Crystal record: CuGe2Sb3 (Imm2)

CuGe2Sb3 was derived from CuGe2As3 (Imm2) by replacing As by Sb.

Structure relaxed by r2SCAN in a DFT program. Relaxed separately: PBEsol and the machine-learned potential PET-MAD-S 1.6.

Computing times, on virtual CPUs of a shared AMD EPYC server
Method | k-points | One run
r2SCAN | 9×9×9 | 3.9 min on 1 CPU
PBEsol | 9×9×9 | 2.5 min on 1 CPU
HSE06 | 7×7×7 | 1.8 min on 8 CPUs
PET-MAD-S 1.6 | n/a | under 1 s on 1 CPU
One run is the wall time to compute the 6-atom cell from scratch, at fixed geometry with those k-points, plus any analysis of its bands, orbitals and charges, which differs between methods.

For the thermal conductivity, force constants were fitted to randomly displaced supercells, with k-meshes of their own, for the phonons' Boltzmann equation with three-phonon, four-phonon and isotope scattering. The crystal is perfect, ordered and at its 0 K volume, and conduction and scattering by electrons are left out. With r2SCAN or PBEsol, half of about 90 measured crystals came within a fifth and nine in ten within a factor of 2, not counting the softest and most anharmonic, for which no value is given. Where a gap was too narrow for Born charges, long-range dipole forces are left out, which in tests changed a value by up to about 10%. A learned potential lacks long-range dipole forces, and is typically 10 to 25% from DFT.

The crystal is orthorhombic (Imm2). Its primitive cell in fractional coordinates:
a, b, c = 4.287, 6.055, 7.407 Å; α, β, γ = 65.87°, 106.82°, 90°
Cu 0 0.0004 0
Ge 0.3352 0.6871 0.6704
Ge 0.6648 0.3576 0.3296
Sb 0.5 0.787 0
Sb 0.1574 0.0945 0.3148
Sb 0.8426 0.4094 0.6852

Property | r2SCAN | PBEsol | PET-MAD-S 1.6
Formation energy (eV/atom) | 0.075 | 0.115 | 0.084
Volume per atom (Å³) | 27.73 | 27.38 | 27.88
Mean lattice thermal conductivity at 300 K (W/(m K)) | 17.0 | 13.6 | 13.0
Bulk modulus (GPa) | n/a | 57 | 49

It has no band gap in r2SCAN. It has none in HSE06 either.

At 0 K, r2SCAN finds no imaginary vibration at the zone centre. In r2SCAN it is unstable against its elements.